Computed properties of Hg4SnGeSe8 (C2)

Hg4SnGeSe8 was built from Hg2SnSe4 (I-4) by replacing 50% of the Sn by Ge in an ordered pattern.

Method
Structure relaxed by PBE in our DFT code. Also run on that structure: the hybrid HSE06 (our DFT code). Relaxed separately: the machine-learned potential PET-OMAD-S.

Computing times, on virtual CPUs of a shared Intel Xeon (Granite Rapids) server
Method | k-points | One run
PBE (our DFT code) | 4×4×3 | 2.9 min on 2 CPUs
mBJ (VASP) | 4×4×3 | not given
HSE06 (our DFT code) | 2×2×2 | 3.6 min on 4 CPUs
PET-OMAD-S | n/a | under 1 s on 1 CPU
One run is the wall time to compute the 14-atom cell from scratch, at fixed geometry with those k-points, plus any analysis of its bands, orbitals and charges, which differs between methods.

Spin-orbit coupling is left out of the properties listed below, though the crystal holds Hg.

Properties
Property | Method and value
Band gap (eV) | PBE gives 0.32, HSE06 gives 1.07
Formation energy (eV/atom) | PBE gives −0.253, PET-OMAD-S gives −0.249
Volume per atom (Å³) | PBE gives 29.17, PET-OMAD-S gives 26.83
Bulk modulus (GPa) | PET-OMAD-S gives 31
Harmonic-mean electron mass (m_e) | PBE gives 0.056
Harmonic-mean hole mass (m_e) | PBE gives 0.14

In PBE the gap is direct in this ordered cell; the valence edge is mainly Se p; the conduction edge is mainly Se p and Hg s.

Stability
At 0 K, PET-OMAD-S finds no imaginary vibration at the zone centre.

Structure
data_Hg4SnGeSe8
_symmetry_space_group_name_H-M 'C2'
_symmetry_Int_Tables_number 5
_cell_length_a 8.3
_cell_length_b 11.847
_cell_length_c 8.304
_cell_angle_alpha 90
_cell_angle_beta 90.06
_cell_angle_gamma 90
loop_
_atom_site_label
_atom_site_fract_x
_atom_site_fract_y
_atom_site_fract_z
Se1 0.4648 0.3634 0.2604
Se2 0.0266 0.3721 0.227
Se3 0.2733 0.1258 0.0301
Se4 0.2389 0.1383 0.4695
Ge1 0 0.499 0
Sn1 0 0.0003 0.5
Hg1 0.2486 0.7503 0.2447
Hg2 0 0.5018 0.5
Hg3 0 0.9989 0

Sn has 4 Se at 2.58 Å; Hg has 4 Se at 2.71 to 2.75 Å; Ge has 4 Se at 2.42 Å.